Relaxed structures: MgLa2MoO6

In MgLa2MoO6, one Mg atom in 4 was replaced by Sb or Au. All runs used one cell of 40 atoms, in which the atoms and the lattice relaxed.

MgLa2MoO6 (C2/m), spin-polarized, relaxed in r2SCAN:
{"group": "C2/m", "cell": {"a": 9.727, "b": 5.545, "c": 5.736, "beta": 125.59}, "sites": [["La", "4i", 0.2497, 0.5, 0.2382], ["Mg", "2a", 0, 0, 0], ["Mo", "2d", 0, 0.5, 0.5], ["O", "4i", 0.2452, 0.5, 0.6533], ["O", "8j", 0.0531, 0.2541, 0.8052]]}

MgLa2MoO6 (C2/m), spin-polarized, relaxed in PBEsol:
{"group": "C2/m", "cell": {"a": 9.694, "b": 5.527, "c": 5.661, "beta": 125.52}, "sites": [["La", "4i", 0.2497, 0.5, 0.2387], ["Mg", "2a", 0, 0, 0], ["Mo", "2d", 0, 0.5, 0.5], ["O", "4i", 0.2463, 0.5, 0.6536], ["O", "8j", 0.0527, 0.2526, 0.8017]]}

MgLa2MoO6 (C2/m), spin-polarized, relaxed in HSE06:
{"group": "C2/m", "cell": {"a": 9.718, "b": 5.532, "c": 5.712, "beta": 125.37}, "sites": [["La", "4i", 0.2495, 0.5, 0.2362], ["Mg", "2a", 0, 0, 0], ["Mo", "2d", 0, 0.5, 0.5], ["O", "4i", 0.2438, 0.5, 0.6496], ["O", "8j", 0.055, 0.2546, 0.8063]]}

MgLa2MoO6 (C2/m), spin-polarized, relaxed in HSEsol:
{"group": "C2/m", "cell": {"a": 9.633, "b": 5.478, "c": 5.684, "beta": 125.52}, "sites": [["La", "4i", 0.2495, 0.5, 0.2376], ["Mg", "2a", 0, 0, 0], ["Mo", "2d", 0, 0.5, 0.5], ["O", "4i", 0.2447, 0.5, 0.6522], ["O", "8j", 0.0539, 0.2547, 0.8058]]}

Sb substituting for Mg in MgLa2MoO6 (C2/m), 1 in 4, spin-polarized, relaxed in r2SCAN:
{"group": "C2/m", "cell": {"a": 11.504, "b": 11.277, "c": 9.882, "beta": 125.57}, "sites": [["La", "4i", 0.1147, 0.5, 0.7325], ["La", "4i", 0.1385, 0, 0.7446], ["La", "8j", 0.1378, 0.2564, 0.2621], ["Mg", "2b", 0, 0.5, 0], ["Mg", "4h", 0, 0.2487, 0.5], ["Mo", "4e", 0.25, 0.25, 0], ["Mo", "4i", 0.2492, 0, 0.4979], ["O", "4i", 0.0684, 0, 0.256], ["O", "4i", 0.083, 0.5, 0.2497], ["O", "8j", 0.0795, 0.2466, 0.7593], ["O", "8j", 0.1453, 0.375, 0.5461], ["O", "8j", 0.1509, 0.1265, 0.5544], ["O", "8j", 0.1528, 0.3716, 0.0529], ["O", "8j", 0.1688, 0.1272, 0.0794], ["Sb", "2a", 0, 0, 0]]}

Sb substituting for Mg in MgLa2MoO6 (C2/m), 1 in 4, spin-polarized, relaxed in PBEsol:
{"group": "C2/m", "cell": {"a": 11.451, "b": 11.171, "c": 9.799, "beta": 125.21}, "sites": [["La", "4i", 0.1148, 0.5, 0.7334], ["La", "4i", 0.1412, 0, 0.749], ["La", "8j", 0.1366, 0.2564, 0.2609], ["Mg", "2b", 0, 0.5, 0], ["Mg", "4h", 0, 0.2474, 0.5], ["Mo", "4e", 0.25, 0.25, 0], ["Mo", "4i", 0.2499, 0.5, 0.5011], ["O", "4i", 0.0725, 0, 0.2624], ["O", "4i", 0.0843, 0.5, 0.2525], ["O", "8j", 0.077, 0.2447, 0.757], ["O", "8j", 0.1457, 0.3759, 0.5448], ["O", "8j", 0.1523, 0.3726, 0.0551], ["O", "8j", 0.1534, 0.1254, 0.5548], ["O", "8j", 0.1742, 0.1275, 0.0824], ["Sb", "2a", 0, 0, 0]]}

Sb substituting for Mg in MgLa2MoO6 (C2/m), 1 in 4, spin-polarized, relaxed in HSE06:
{"group": "C2/m", "cell": {"a": 11.429, "b": 11.266, "c": 9.847, "beta": 125.26}, "sites": [["La", "4i", 0.1045, 0.5, 0.7422], ["La", "4i", 0.1165, 0, 0.7315], ["La", "8j", 0.123, 0.2568, 0.2625], ["Mg", "2b", 0, 0.5, 0], ["Mg", "4h", 0, 0.2504, 0.5], ["Mo", "4e", 0.25, 0.25, 0], ["Mo", "4i", 0.2485, 0, 0.4967], ["O", "4i", 0.1681, 0.5, 0.2496], ["O", "4i", 0.1834, 0, 0.2483], ["O", "8j", 0.089, 0.1263, 0.9241], ["O", "8j", 0.0955, 0.3734, 0.4452], ["O", "8j", 0.0974, 0.1255, 0.45], ["O", "8j", 0.0996, 0.3713, 0.9439], ["O", "8j", 0.1816, 0.2502, 0.7613], ["Sb", "2a", 0, 0, 0]]}

Sb substituting for Mg in MgLa2MoO6 (C2/m), 1 in 4, spin-polarized, relaxed in HSEsol:
{"group": "C2/m", "cell": {"a": 11.369, "b": 11.15, "c": 9.766, "beta": 125.42}, "sites": [["La", "4i", 0.1045, 0.5, 0.7421], ["La", "4i", 0.1173, 0, 0.7315], ["La", "8j", 0.1243, 0.2568, 0.263], ["Mg", "2b", 0, 0.5, 0], ["Mg", "4h", 0, 0.2506, 0.5], ["Mo", "4e", 0.25, 0.25, 0], ["Mo", "4i", 0.2481, 0, 0.4958], ["O", "4i", 0.1669, 0.5, 0.2501], ["O", "4i", 0.1836, 0, 0.2484], ["O", "8j", 0.0888, 0.1263, 0.9234], ["O", "8j", 0.0966, 0.3734, 0.447], ["O", "8j", 0.098, 0.1255, 0.4515], ["O", "8j", 0.0999, 0.3712, 0.9455], ["O", "8j", 0.1798, 0.251, 0.7599], ["Sb", "2a", 0, 0, 0]]}

Au substituting for Mg in MgLa2MoO6 (C2/m), 1 in 4, spin-polarized, relaxed in r2SCAN:
{"group": "C2/m", "cell": {"a": 11.493, "b": 11.092, "c": 9.923, "beta": 124.34}, "sites": [["Au", "2a", 0, 0, 0], ["La", "4i", 0.1128, 0.5, 0.7294], ["La", "4i", 0.1367, 0, 0.7574], ["La", "8j", 0.1363, 0.2482, 0.2566], ["Mg", "2b", 0, 0.5, 0], ["Mg", "4h", 0, 0.2439, 0.5], ["Mo", "4e", 0.25, 0.25, 0], ["Mo", "4i", 0.2456, 0.5, 0.4898], ["O", "4i", 0.0839, 0.5, 0.2506], ["O", "4i", 0.0918, 0, 0.2917], ["O", "8j", 0.0738, 0.2372, 0.7573], ["O", "8j", 0.1418, 0.3766, 0.5382], ["O", "8j", 0.1499, 0.3712, 0.0499], ["O", "8j", 0.1588, 0.1247, 0.568], ["O", "8j", 0.1874, 0.1277, 0.087]]}

Au substituting for Mg in MgLa2MoO6 (C2/m), 1 in 4, spin-polarized, relaxed in PBEsol:
{"group": "C2/m", "cell": {"a": 11.462, "b": 11.025, "c": 9.812, "beta": 124.4}, "sites": [["Au", "2a", 0, 0, 0], ["La", "4i", 0.1124, 0.5, 0.7292], ["La", "4i", 0.1395, 0, 0.7613], ["La", "8j", 0.1363, 0.2467, 0.2558], ["Mg", "2b", 0, 0.5, 0], ["Mg", "4h", 0, 0.2431, 0.5], ["Mo", "4e", 0.25, 0.25, 0], ["Mo", "4i", 0.2451, 0.5, 0.4891], ["O", "4i", 0.0833, 0.5, 0.2503], ["O", "4i", 0.0894, 0, 0.2914], ["O", "8j", 0.0751, 0.2358, 0.7597], ["O", "8j", 0.1422, 0.3764, 0.5384], ["O", "8j", 0.1488, 0.3703, 0.05], ["O", "8j", 0.1608, 0.125, 0.5695], ["O", "8j", 0.1882, 0.1262, 0.0886]]}

Au substituting for Mg in MgLa2MoO6 (C2/m), 1 in 4, spin-polarized, relaxed in HSE06:
{"group": "C2/m", "cell": {"a": 11.44, "b": 11.06, "c": 9.94, "beta": 124.18}, "sites": [["Au", "2a", 0, 0, 0], ["La", "4i", 0.1137, 0.5, 0.7287], ["La", "4i", 0.1346, 0, 0.7557], ["La", "8j", 0.1386, 0.2489, 0.2574], ["Mg", "2b", 0, 0.5, 0], ["Mg", "4h", 0, 0.2441, 0.5], ["Mo", "4e", 0.25, 0.25, 0], ["Mo", "4i", 0.246, 0.5, 0.4895], ["O", "4i", 0.0814, 0.5, 0.2511], ["O", "4i", 0.0922, 0, 0.2906], ["O", "8j", 0.0742, 0.2377, 0.761], ["O", "8j", 0.143, 0.3763, 0.5409], ["O", "8j", 0.1529, 0.3709, 0.0543], ["O", "8j", 0.1583, 0.124, 0.5688], ["O", "8j", 0.1875, 0.1284, 0.0849]]}

Au substituting for Mg in MgLa2MoO6 (C2/m), 1 in 4, spin-polarized, relaxed in HSEsol:
{"group": "C2/m", "cell": {"a": 11.391, "b": 10.944, "c": 9.843, "beta": 124.39}, "sites": [["Au", "2a", 0, 0, 0], ["La", "4i", 0.1125, 0.5, 0.7289], ["La", "4i", 0.1348, 0, 0.7559], ["La", "8j", 0.1377, 0.2484, 0.2574], ["Mg", "2b", 0, 0.5, 0], ["Mg", "4h", 0, 0.2443, 0.5], ["Mo", "4e", 0.25, 0.25, 0], ["Mo", "4i", 0.2461, 0.5, 0.49], ["O", "4i", 0.0827, 0.5, 0.2504], ["O", "4i", 0.091, 0, 0.2884], ["O", "8j", 0.0748, 0.2385, 0.7595], ["O", "8j", 0.1424, 0.3765, 0.5399], ["O", "8j", 0.1518, 0.3709, 0.053], ["O", "8j", 0.1578, 0.1243, 0.5676], ["O", "8j", 0.1867, 0.1277, 0.0843]]}
